Trigonal RhCu5Al from first principles

RhCu5Al was derived from NiCu5Al (R3m; itself made from Cu by substitution) by replacing Ni by Rh.

PBEsol: plane-wave DFT (our DFT code), gave the structure
HSE06: hybrid DFT (our DFT code), at the PBEsol geometry
PET-OMat-S: machine-learned potential, relaxed for itself
HISS: hybrid DFT (our DFT code), at the PBEsol geometry

Computing times, on virtual CPUs of a shared AMD EPYC server
Method | k-points | One run
PBEsol (our DFT code) | 15×15×15 | 3.5 min on 1 CPU
r2SCAN (VASP) | 15×15×15 | not given
HISS (our DFT code) | 12×12×12 | 2.3 min on 16 CPUs
HSE06 (our DFT code) | 12×12×12 | 81 s on 16 CPUs
PET-OMat-S | n/a | under 1 s on 1 CPU
One run is the wall time to compute the 7-atom cell from scratch, at fixed geometry with those k-points, plus any analysis of its bands, orbitals and charges, which differs between methods.

HSE06 tends to make a metal's bands too wide and its moments too large, so a GGA is often nearer to measurement. HISS tends to make a metal's bands too wide and its moments too large, so a GGA is often nearer to measurement. HISS is a doubly range-separated hybrid on PBE, with exact exchange only at middle range. The density of states is a broadened average over interpolated bands, and can be 20% or more from the value at the Fermi level itself.

data_RhCu5Al
_symmetry_space_group_name_H-M 'R3m'
_symmetry_Int_Tables_number 160
_cell_length_a 2.62
_cell_length_b 2.62
_cell_length_c 43.177
_cell_angle_alpha 90
_cell_angle_beta 90
_cell_angle_gamma 120
loop_
_atom_site_label
_atom_site_fract_x
_atom_site_fract_y
_atom_site_fract_z
Al1 0 0 0.8584
Rh1 0 0 0.4277
Cu1 0 0 0.9991
Cu2 0 0 0.7119
Cu3 0 0 0.1439
Cu4 0 0 0.5728
Cu5 0 0 0.2862

Formation energy (eV/atom): PBEsol gives 0.002, PET-OMat-S gives −0.008
Volume per atom (Å³): PBEsol gives 12.22, PET-OMat-S gives 12.70
Bulk modulus (GPa): PET-OMat-S gives 142
Density of states at E_F (states/eV per atom): PBEsol gives 0.55, HSE06 gives 0.30, HISS gives 0.24

It has no band gap in PBEsol, and the states at the Fermi level are mainly Rh d and Cu d. It has none in HISS or HSE06 either.

At 0 K, PET-OMat-S finds no imaginary vibration at the zone centre.